Relaxed structures: In3GaP2Sb2

In In3GaP2Sb2, one Ga atom in 4 was replaced by Si, Zn or Ge. All runs used one cell of 32 atoms, in which the atoms and the lattice relaxed.

In3GaP2Sb2 (R3m), relaxed in r2SCAN+SOC:
{"group": "R3m", "cell": {"a": 4.326, "c": 42.531}, "sites": [["Ga", "3a", 0, 0, 0.257], ["In", "3a", 0, 0, 0.503], ["In", "3a", 0, 0, 0.743], ["In", "3a", 0, 0, 0.9977], ["P", "3a", 0, 0, 0.058], ["P", "3a", 0, 0, 0.3126], ["Sb", "3a", 0, 0, 0.5692], ["Sb", "3a", 0, 0, 0.8095]]}

In3GaP2Sb2 (R3m), relaxed in HSE06:
{"group": "R3m", "cell": {"a": 4.324, "c": 42.5}, "sites": [["Ga", "3a", 0, 0, 0.7431], ["In", "3a", 0, 0, 0.0023], ["In", "3a", 0, 0, 0.2568], ["In", "3a", 0, 0, 0.4971], ["P", "3a", 0, 0, 0.6873], ["P", "3a", 0, 0, 0.9419], ["Sb", "3a", 0, 0, 0.1904], ["Sb", "3a", 0, 0, 0.431]]}

Si substituting for Ga in In3GaP2Sb2 (R3m), 1 in 4, relaxed in r2SCAN:
{"group": "R3m", "cell": {"a": 8.688, "c": 42.366}, "sites": [["Ga", "9b", 0.0027, 0.5013, 0.2577], ["In", "3a", 0, 0, 0.5028], ["In", "3a", 0, 0, 0.7427], ["In", "3a", 0, 0, 0.998], ["In", "9b", 0.1669, 0.3338, 0.0759], ["In", "9b", 0.1674, 0.3349, 0.3305], ["In", "9b", 0.1678, 0.3356, 0.8361], ["P", "3a", 0, 0, 0.0584], ["P", "3a", 0, 0, 0.3108], ["P", "9b", 0.0011, 0.5005, 0.0578], ["P", "9b", 0.167, 0.3339, 0.6465], ["Sb", "3a", 0, 0, 0.5693], ["Sb", "3a", 0, 0, 0.8102], ["Sb", "9b", 0.1671, 0.3341, 0.1428], ["Sb", "9b", 0.1671, 0.3343, 0.9031], ["Si", "3a", 0, 0, 0.257]]}

Si substituting for Ga in In3GaP2Sb2 (R3m), 1 in 4, relaxed in PBEsol:
{"group": "R3m", "cell": {"a": 8.638, "c": 42.219}, "sites": [["Ga", "9b", 0.0032, 0.5016, 0.2577], ["In", "3a", 0, 0, 0.5027], ["In", "3a", 0, 0, 0.7428], ["In", "3a", 0, 0, 0.9981], ["In", "9b", 0.1669, 0.3338, 0.0758], ["In", "9b", 0.1674, 0.3348, 0.3307], ["In", "9b", 0.168, 0.336, 0.8361], ["P", "3a", 0, 0, 0.0584], ["P", "3a", 0, 0, 0.311], ["P", "9b", 0.0009, 0.5004, 0.0579], ["P", "9b", 0.167, 0.3339, 0.6466], ["Sb", "3a", 0, 0, 0.569], ["Sb", "3a", 0, 0, 0.8102], ["Sb", "9b", 0.1671, 0.3342, 0.1425], ["Sb", "9b", 0.1672, 0.3343, 0.903], ["Si", "3a", 0, 0, 0.257]]}

Si substituting for Ga in In3GaP2Sb2 (R3m), 1 in 4, relaxed in r2SCAN+SOC:
{"group": "R3m", "cell": {"a": 8.686, "c": 42.353}, "sites": [["Ga", "9b", 0.1681, 0.3361, 0.0756], ["In", "3a", 0, 0, 0.002], ["In", "3a", 0, 0, 0.2573], ["In", "3a", 0, 0, 0.4973], ["In", "9b", 0.0004, 0.5002, 0.2575], ["In", "9b", 0.0015, 0.5008, 0.0028], ["In", "9b", 0.0022, 0.5011, 0.4972], ["P", "3a", 0, 0, 0.6892], ["P", "3a", 0, 0, 0.9416], ["P", "9b", 0.0006, 0.5003, 0.6868], ["P", "9b", 0.1672, 0.3344, 0.2756], ["Sb", "3a", 0, 0, 0.1898], ["Sb", "3a", 0, 0, 0.4308], ["Sb", "9b", 0.0006, 0.5003, 0.1906], ["Sb", "9b", 0.0009, 0.5005, 0.4302], ["Si", "3a", 0, 0, 0.743]]}

Si substituting for Ga in In3GaP2Sb2 (R3m), 1 in 4, relaxed in HSE06:
{"group": "R3m", "cell": {"a": 8.682, "c": 42.303}, "sites": [["Ga", "9b", 0.0025, 0.5013, 0.2576], ["In", "3a", 0, 0, 0.5027], ["In", "3a", 0, 0, 0.7427], ["In", "3a", 0, 0, 0.9981], ["In", "9b", 0.167, 0.3339, 0.0759], ["In", "9b", 0.1673, 0.3346, 0.3305], ["In", "9b", 0.1677, 0.3354, 0.836], ["P", "3a", 0, 0, 0.0585], ["P", "3a", 0, 0, 0.3107], ["P", "9b", 0.0012, 0.5006, 0.0578], ["P", "9b", 0.167, 0.334, 0.6466], ["Sb", "3a", 0, 0, 0.5692], ["Sb", "3a", 0, 0, 0.8102], ["Sb", "9b", 0.167, 0.3341, 0.1428], ["Sb", "9b", 0.1673, 0.3346, 0.9031], ["Si", "3a", 0, 0, 0.2568]]}

Zn substituting for Ga in In3GaP2Sb2 (R3m), 1 in 4, relaxed in r2SCAN:
{"group": "R3m", "cell": {"a": 8.602, "c": 42.776}, "sites": [["Ga", "9b", 0.169, 0.3379, 0.5899], ["In", "3a", 0, 0, 0.5039], ["In", "3a", 0, 0, 0.7428], ["In", "3a", 0, 0, 0.9971], ["In", "9b", 0.0017, 0.5008, 0.5045], ["In", "9b", 0.0022, 0.5011, 0.9974], ["In", "9b", 0.1667, 0.3335, 0.076], ["P", "3a", 0, 0, 0.0574], ["P", "3a", 0, 0, 0.313], ["P", "9b", 0.0005, 0.5002, 0.312], ["P", "9b", 0.1671, 0.3342, 0.3911], ["Sb", "3a", 0, 0, 0.5694], ["Sb", "3a", 0, 0, 0.8089], ["Sb", "9b", 0.0012, 0.5006, 0.8092], ["Sb", "9b", 0.1698, 0.3397, 0.9028], ["Zn", "3a", 0, 0, 0.2586]]}

Zn substituting for Ga in In3GaP2Sb2 (R3m), 1 in 4, relaxed in PBEsol:
{"group": "R3m", "cell": {"a": 8.555, "c": 42.603}, "sites": [["Ga", "9b", 0.0051, 0.5026, 0.7435], ["In", "3a", 0, 0, 0.0028], ["In", "3a", 0, 0, 0.2573], ["In", "3a", 0, 0, 0.4959], ["In", "9b", 0.0001, 0.5001, 0.2574], ["In", "9b", 0.1675, 0.3349, 0.8287], ["In", "9b", 0.1676, 0.3353, 0.3359], ["P", "3a", 0, 0, 0.6869], ["P", "3a", 0, 0, 0.9426], ["P", "9b", 0.0009, 0.5004, 0.9423], ["P", "9b", 0.1669, 0.3338, 0.0212], ["Sb", "3a", 0, 0, 0.1912], ["Sb", "3a", 0, 0, 0.4305], ["Sb", "9b", 0.0078, 0.5039, 0.4305], ["Sb", "9b", 0.1673, 0.3345, 0.5243], ["Zn", "3a", 0, 0, 0.7412]]}

Zn substituting for Ga in In3GaP2Sb2 (R3m), 1 in 4, relaxed in r2SCAN+SOC:
{"group": "R3m", "cell": {"a": 8.6, "c": 42.765}, "sites": [["Ga", "9b", 0.1689, 0.3379, 0.5899], ["In", "3a", 0, 0, 0.5039], ["In", "3a", 0, 0, 0.7427], ["In", "3a", 0, 0, 0.9972], ["In", "9b", 0.0018, 0.5009, 0.5044], ["In", "9b", 0.0023, 0.5011, 0.9975], ["In", "9b", 0.1667, 0.3335, 0.076], ["P", "3a", 0, 0, 0.0575], ["P", "3a", 0, 0, 0.313], ["P", "9b", 0.0005, 0.5002, 0.3121], ["P", "9b", 0.1671, 0.3342, 0.3911], ["Sb", "3a", 0, 0, 0.5694], ["Sb", "3a", 0, 0, 0.8089], ["Sb", "9b", 0.0013, 0.5006, 0.8091], ["Sb", "9b", 0.1698, 0.3396, 0.9028], ["Zn", "3a", 0, 0, 0.2586]]}

Zn substituting for Ga in In3GaP2Sb2 (R3m), 1 in 4, relaxed in HSE06:
{"group": "R3m", "cell": {"a": 8.598, "c": 42.767}, "sites": [["Ga", "9b", 0.0045, 0.5023, 0.7434], ["In", "3a", 0, 0, 0.0028], ["In", "3a", 0, 0, 0.2572], ["In", "3a", 0, 0, 0.4962], ["In", "9b", 0.0001, 0.5001, 0.2573], ["In", "9b", 0.1675, 0.3351, 0.829], ["In", "9b", 0.1677, 0.3354, 0.3358], ["P", "3a", 0, 0, 0.6865], ["P", "3a", 0, 0, 0.9425], ["P", "9b", 0.0009, 0.5005, 0.9422], ["P", "9b", 0.1669, 0.3338, 0.0211], ["Sb", "3a", 0, 0, 0.1911], ["Sb", "3a", 0, 0, 0.4308], ["Sb", "9b", 0.0054, 0.5027, 0.4308], ["Sb", "9b", 0.1672, 0.3345, 0.5242], ["Zn", "3a", 0, 0, 0.7413]]}

Ge substituting for Ga in In3GaP2Sb2 (R3m), 1 in 4, relaxed in r2SCAN:
{"group": "R3m", "cell": {"a": 8.699, "c": 42.409}, "sites": [["Ga", "9b", 0.0022, 0.5011, 0.2578], ["Ge", "3a", 0, 0, 0.2559], ["In", "3a", 0, 0, 0.5029], ["In", "3a", 0, 0, 0.7423], ["In", "3a", 0, 0, 0.998], ["In", "9b", 0.0003, 0.5002, 0.5025], ["In", "9b", 0.1669, 0.3338, 0.3308], ["In", "9b", 0.1669, 0.3338, 0.0761], ["P", "3a", 0, 0, 0.0585], ["P", "3a", 0, 0, 0.3122], ["P", "9b", 0.001, 0.5005, 0.0579], ["P", "9b", 0.1669, 0.3337, 0.6466], ["Sb", "3a", 0, 0, 0.5694], ["Sb", "3a", 0, 0, 0.8092], ["Sb", "9b", 0.0083, 0.5042, 0.5692], ["Sb", "9b", 0.167, 0.3339, 0.143]]}

Ge substituting for Ga in In3GaP2Sb2 (R3m), 1 in 4, relaxed in PBEsol:
{"group": "R3m", "cell": {"a": 8.65, "c": 42.264}, "sites": [["Ga", "9b", 0.1681, 0.3363, 0.0755], ["Ge", "3a", 0, 0, 0.744], ["In", "3a", 0, 0, 0.0019], ["In", "3a", 0, 0, 0.2577], ["In", "3a", 0, 0, 0.4972], ["In", "9b", 0.0004, 0.5002, 0.2573], ["In", "9b", 0.0004, 0.5002, 0.0024], ["In", "9b", 0.1667, 0.3333, 0.8309], ["P", "3a", 0, 0, 0.6877], ["P", "3a", 0, 0, 0.9415], ["P", "9b", 0.0004, 0.5002, 0.6866], ["P", "9b", 0.1671, 0.3343, 0.2753], ["Sb", "3a", 0, 0, 0.1908], ["Sb", "3a", 0, 0, 0.4308], ["Sb", "9b", 0.0006, 0.5003, 0.1906], ["Sb", "9b", 0.1708, 0.3416, 0.7643]]}

Ge substituting for Ga in In3GaP2Sb2 (R3m), 1 in 4, relaxed in r2SCAN+SOC:
{"group": "R3m", "cell": {"a": 8.697, "c": 42.404}, "sites": [["Ga", "9b", 0.1678, 0.3357, 0.0755], ["Ge", "3a", 0, 0, 0.7441], ["In", "3a", 0, 0, 0.002], ["In", "3a", 0, 0, 0.2577], ["In", "3a", 0, 0, 0.4971], ["In", "9b", 0.0004, 0.5002, 0.2572], ["In", "9b", 0.0005, 0.5002, 0.0026], ["In", "9b", 0.1668, 0.3337, 0.8308], ["P", "3a", 0, 0, 0.6878], ["P", "3a", 0, 0, 0.9415], ["P", "9b", 0.0004, 0.5002, 0.6867], ["P", "9b", 0.1672, 0.3344, 0.2754], ["Sb", "3a", 0, 0, 0.1908], ["Sb", "3a", 0, 0, 0.4306], ["Sb", "9b", 0.0005, 0.5003, 0.1904], ["Sb", "9b", 0.1708, 0.3416, 0.7641]]}

Ge substituting for Ga in In3GaP2Sb2 (R3m), 1 in 4, relaxed in HSE06:
{"group": "R3m", "cell": {"a": 8.693, "c": 42.366}, "sites": [["Ga", "9b", 0.0023, 0.5011, 0.2577], ["Ge", "3a", 0, 0, 0.2557], ["In", "3a", 0, 0, 0.5028], ["In", "3a", 0, 0, 0.7423], ["In", "3a", 0, 0, 0.9981], ["In", "9b", 0.0005, 0.5003, 0.5024], ["In", "9b", 0.1668, 0.3336, 0.3308], ["In", "9b", 0.1669, 0.3338, 0.0762], ["P", "3a", 0, 0, 0.0586], ["P", "3a", 0, 0, 0.3121], ["P", "9b", 0.0011, 0.5006, 0.058], ["P", "9b", 0.1669, 0.3337, 0.6467], ["Sb", "3a", 0, 0, 0.5693], ["Sb", "3a", 0, 0, 0.8092], ["Sb", "9b", 0.0082, 0.5041, 0.5691], ["Sb", "9b", 0.1669, 0.3338, 0.143]]}
